Relaxed structures: KNaPb7

In KNaPb7, every Pb atom was replaced by Si, Ge, In or Sn. Each began in the structure of KNaPb7, and the atoms and the lattice relaxed within its symmetry.

KNaSn7 (P3m1), held on the lattice of KNaPb7, relaxed in PBE:
{"group": "P3m1", "cell": {"a": 6.855, "c": 7.937}, "sites": [["K", "1c", "2/3", "1/3", 0.115], ["Na", "1b", "1/3", "2/3", 0.7533], ["Sn", "1a", 0, 0, 0.0086], ["Sn", "3d", 0.1596, 0.3193, 0.3581], ["Sn", "3d", 0.3389, 0.1694, 0.6829]]}
